Relaxed structures: Mg2Si

Films of Mg2Si with (311) faces were cut to different thicknesses. Each has the bulk's composition, and bare surfaces. The in-plane lattice was held at the bulk's, and all atoms relaxed.

The (311) surface of Mg2Si (Fm-3m), 5.7 Å film, relaxed in r2SCAN (our DFT code):
9
Lattice="7.7623 0 0 -1.2937 4.2908 0 0 0 17.7673" pbc="T T F"
Si 2.691 3.152 6.498
Mg 0.396 2.46 7.07
Mg 3.25 0.98 7.886
Mg 4.711 3.761 7.901
Si 6.469 1.95 8.884
Mg 0.464 0.14 9.867
Mg 1.925 2.921 9.881
Mg 4.779 1.441 10.697
Si 2.484 0.749 11.269

The (311) surface of Mg2Si (Fm-3m), 5.7 Å film, relaxed in PBEsol (our DFT code):
9
Lattice="7.7472 0 0 -1.2912 4.2824 0 0 0 17.7673" pbc="T T F"
Si 2.69 3.147 6.489
Mg 0.374 2.449 7.036
Mg 3.249 0.98 7.915
Mg 4.731 3.762 7.871
Si 6.456 1.947 8.884
Mg 0.434 0.131 9.896
Mg 1.916 2.913 9.852
Mg 4.791 1.444 10.732
Si 2.475 0.746 11.278

The (311) surface of Mg2Si (Fm-3m), 5.7 Å film, relaxed in N12 (VASP):
9
Lattice="7.5949 0 0 -1.2658 4.1983 0 0 0 17.7673" pbc="T T F"
Si 2.659 3.092 6.463
Mg 0.403 2.412 7.112
Mg 3.173 0.957 7.891
Mg 4.581 3.671 7.981
Si 6.329 1.908 8.884
Mg 0.482 0.145 9.787
Mg 1.89 2.86 9.877
Mg 4.66 1.405 10.656
Si 2.404 0.725 11.304

The (311) surface of Mg2Si (Fm-3m), 11.4 Å film, relaxed in r2SCAN (our DFT code):
18
Lattice="7.7623 0 0 -1.2937 4.2908 0 0 0 23.488" pbc="T T F"
Mg 0.263 2.42 6.751
Si 2.601 3.125 6.971
Mg 4.934 3.828 7.643
Mg 3.632 1.095 8.182
Si 6.494 1.958 8.778
Mg 1.449 2.777 9.457
Mg 0.09 0.027 10.272
Si 2.584 0.779 10.918
Mg 5.138 1.549 11.142
Mg 2.624 3.132 12.346
Si 5.178 3.902 12.57
Mg 1.204 0.363 13.216
Mg 6.313 1.903 14.03
Si 1.269 2.723 14.71
Mg 4.13 3.586 15.306
Mg 2.828 0.853 15.845
Si 5.161 1.556 16.517
Mg -0.263 2.261 16.737

The (311) surface of Mg2Si (Fm-3m), 11.4 Å film, relaxed in PBEsol (our DFT code):
18
Lattice="7.7472 0 0 -1.2912 4.2824 0 0 0 23.488" pbc="T T F"
Mg 0.247 2.41 6.73
Si 2.602 3.12 6.977
Mg 4.963 3.832 7.601
Mg 3.657 1.103 8.227
Si 6.477 1.953 8.787
Mg 1.431 2.767 9.452
Mg 0.082 0.025 10.269
Si 2.579 0.778 10.917
Mg 5.132 1.547 11.148
Mg 2.615 3.124 12.34
Si 5.168 3.894 12.571
Mg 1.209 0.365 13.219
Mg 6.316 1.904 14.036
Si 1.27 2.719 14.701
Mg 4.09 3.569 15.261
Mg 2.785 0.84 15.887
Si 5.145 1.551 16.511
Mg -0.247 2.261 16.758

The (311) surface of Mg2Si (Fm-3m), 11.4 Å film, relaxed in N12 (VASP):
18
Lattice="7.5949 0 0 -1.2658 4.1983 0 0 0 23.488" pbc="T T F"
Mg 0.251 2.366 6.889
Si 2.567 3.064 6.959
Mg 4.779 3.731 7.882
Mg 3.535 1.066 8.301
Si 6.371 1.921 8.877
Mg 1.442 2.725 9.514
Mg 0.11 0.033 10.315
Si 2.544 0.767 10.946
Mg 5.033 1.517 11.143
Mg 2.562 3.063 12.345
Si 5.051 3.813 12.542
Mg 1.156 0.349 13.173
Mg 6.153 1.855 13.974
Si 1.224 2.659 14.611
Mg 4.06 3.514 15.187
Mg 2.815 0.849 15.606
Si 5.028 1.516 16.529
Mg -0.251 2.214 16.599

The (311) surface of Mg2Si (Fm-3m), 17.2 Å film, relaxed in r2SCAN (our DFT code):
27
Lattice="7.7623 0 0 -1.2937 4.2908 0 0 0 29.2087" pbc="T T F"
Mg 0.239 2.412 6.74
Si 2.588 3.121 6.919
Mg 4.909 3.821 7.659
Mg 3.608 1.088 8.148
Si 6.478 1.953 8.803
Mg 1.44 2.774 9.403
Mg 0.084 0.025 10.296
Si 2.597 0.783 10.834
Mg 5.131 1.547 11.2
Mg 2.58 3.118 12.258
Si 5.179 3.902 12.658
Mg 1.302 0.393 13.18
Mg 6.471 1.951 14.098
Si 1.294 2.731 14.604
Mg 3.879 3.51 15.11
Mg 2.579 0.778 16.029
Si 5.17 1.559 16.55
Mg 0.007 2.343 16.951
Mg 5.219 3.914 18.009
Si 1.284 0.387 18.374
Mg 3.797 1.145 18.913
Mg 1.148 2.687 19.805
Si 3.872 3.508 20.406
Mg 0.273 0.082 21.06
Mg 5.441 1.64 21.549
Si -0.001 2.34 22.29
Mg 2.349 3.049 22.468

The (311) surface of Mg2Si (Fm-3m), 17.2 Å film, relaxed in PBEsol (our DFT code):
27
Lattice="7.7472 0 0 -1.2912 4.2824 0 0 0 29.2087" pbc="T T F"
Mg 0.215 2.401 6.678
Si 2.597 3.119 6.94
Mg 4.995 3.842 7.525
Mg 3.705 1.117 8.256
Si 6.464 1.949 8.804
Mg 1.403 2.759 9.389
Mg 0.066 0.02 10.281
Si 2.594 0.782 10.832
Mg 5.135 1.548 11.208
Mg 2.579 3.113 12.254
Si 5.172 3.895 12.661
Mg 1.3 0.392 13.177
Mg 6.459 1.947 14.106
Si 1.291 2.725 14.604
Mg 3.871 3.503 15.102
Mg 2.573 0.776 16.031
Si 5.158 1.555 16.548
Mg 0.003 2.337 16.954
Mg 5.195 3.902 18
Si 1.28 0.386 18.377
Mg 3.808 1.148 18.927
Mg 1.18 2.692 19.819
Si 3.866 3.502 20.405
Mg 0.168 0.051 20.952
Mg 5.335 1.609 21.684
Si -0.015 2.331 22.269
Mg 2.368 3.05 22.531

The (311) surface of Mg2Si (Fm-3m), 17.2 Å film, relaxed in N12 (VASP):
27
Lattice="7.5949 0 0 -1.2658 4.1983 0 0 0 29.2087" pbc="T T F"
Mg 0.178 2.344 6.882
Si 2.535 3.054 6.992
Mg 4.86 3.755 7.733
Mg 3.613 1.089 8.401
Si 6.304 1.901 8.947
Mg 1.375 2.705 9.487
Mg 0.05 0.015 10.367
Si 2.53 0.763 10.906
Mg 5.024 1.515 11.279
Mg 2.529 3.052 12.298
Si 5.064 3.817 12.7
Mg 1.263 0.381 13.211
Mg 6.325 1.907 14.12
Si 1.266 2.672 14.604
Mg 3.801 3.436 15.088
Mg 2.535 0.764 15.998
Si 5.062 1.526 16.508
Mg 0.003 2.291 16.911
Mg 5.103 3.828 17.93
Si 1.267 0.382 18.303
Mg 3.747 1.13 18.841
Mg 1.156 2.639 19.722
Si 3.823 3.443 20.262
Mg 0.184 0.056 20.808
Mg 5.266 1.588 21.475
Si -0.003 2.289 22.216
Mg 2.354 3 22.327

The (311) surface of Mg2Si (Fm-3m), 22.9 Å film, relaxed in r2SCAN (our DFT code):
36
Lattice="7.7623 0 0 -1.2937 4.2908 0 0 0 34.9294" pbc="T T F"
Mg 0.247 2.415 6.732
Si 2.595 3.123 6.932
Mg 4.924 3.825 7.644
Mg 3.623 1.092 8.159
Si 6.486 1.955 8.792
Mg 1.44 2.775 9.407
Mg 0.088 0.026 10.287
Si 2.597 0.783 10.849
Mg 5.137 1.549 11.185
Mg 2.581 3.119 12.264
Si 5.187 3.904 12.63
Mg 1.299 0.392 13.196
Mg 6.474 1.952 14.079
Si 1.289 2.729 14.64
Mg 3.887 3.512 15.062
Mg 2.585 0.78 16.053
Si 5.183 1.563 16.477
Mg -0.004 2.339 17.003
Mg 5.179 3.902 17.927
Si 1.286 0.388 18.452
Mg 3.883 1.171 18.876
Mg 1.288 2.729 19.868
Si 3.886 3.512 20.289
Mg 6.464 4.289 20.85
Mg 5.17 1.559 21.733
Si -0.012 2.337 22.3
Mg 2.594 3.123 22.665
Mg 1.332 0.402 23.744
Si 3.872 1.167 24.081
Mg 6.381 1.924 24.643
Mg 3.735 3.466 25.522
Si 6.452 4.286 26.138
Mg 2.845 0.858 26.771
Mg 0.251 2.416 27.285
Si 2.58 3.118 27.997
Mg 4.928 3.826 28.197

The (311) surface of Mg2Si (Fm-3m), 22.9 Å film, relaxed in PBEsol (our DFT code):
36
Lattice="7.7472 0 0 -1.2912 4.2824 0 0 0 34.9294" pbc="T T F"
Mg 0.24 2.408 6.735
Si 2.599 3.119 6.951
Mg 4.942 3.826 7.639
Mg 3.638 1.097 8.198
Si 6.477 1.953 8.814
Mg 1.435 2.769 9.421
Mg 0.091 0.027 10.298
Si 2.597 0.783 10.865
Mg 5.133 1.548 11.199
Mg 2.579 3.113 12.276
Si 5.181 3.898 12.639
Mg 1.299 0.392 13.208
Mg 6.464 1.949 14.085
Si 1.288 2.724 14.65
Mg 3.882 3.506 15.064
Mg 2.581 0.778 16.058
Si 5.174 1.56 16.477
Mg -0.004 2.335 17.006
Mg 5.169 3.894 17.923
Si 1.282 0.386 18.453
Mg 3.875 1.168 18.871
Mg 1.283 2.723 19.865
Si 3.877 3.505 20.28
Mg 6.448 4.28 20.844
Mg 5.157 1.555 21.721
Si -0.016 2.331 22.291
Mg 2.586 3.116 22.653
Mg 1.323 0.399 23.73
Si 3.859 1.164 24.064
Mg 6.365 1.919 24.631
Mg 3.73 3.461 25.508
Si 6.435 4.276 26.115
Mg 2.818 0.85 26.731
Mg 0.222 2.403 27.291
Si 2.566 3.11 27.978
Mg 4.925 3.821 28.194

The (311) surface of Mg2Si (Fm-3m), 22.9 Å film, relaxed in N12 (VASP):
36
Lattice="7.5949 0 0 -1.2658 4.1983 0 0 0 34.9294" pbc="T T F"
Mg 0.2 2.35 7
Si 2.529 3.052 7.058
Mg 4.754 3.723 7.983
Mg 3.52 1.061 8.402
Si 6.33 1.909 9.019
Mg 1.409 2.715 9.592
Mg 0.085 0.026 10.468
Si 2.541 0.766 11
Mg 5.025 1.515 11.331
Mg 2.527 3.052 12.386
Si 5.07 3.819 12.742
Mg 1.266 0.382 13.306
Mg 6.331 1.909 14.16
Si 1.259 2.67 14.705
Mg 3.803 3.437 15.119
Mg 2.53 0.763 16.087
Si 5.072 1.529 16.501
Mg -0.005 2.288 17.017
Mg 5.069 3.818 17.912
Si 1.258 0.379 18.428
Mg 3.799 1.145 18.843
Mg 1.26 2.67 19.81
Si 3.804 3.437 20.224
Mg 6.328 4.198 20.769
Mg 5.063 1.527 21.623
Si -0.007 2.288 22.187
Mg 2.536 3.055 22.543
Mg 1.304 0.393 23.598
Si 3.788 1.142 23.929
Mg 6.244 1.883 24.462
Mg 3.655 3.392 25.337
Si 7.594 0 25.91
Mg 2.809 0.847 26.527
Mg 0.309 2.383 26.947
Si 2.534 3.054 27.872
Mg 4.863 3.756 27.93
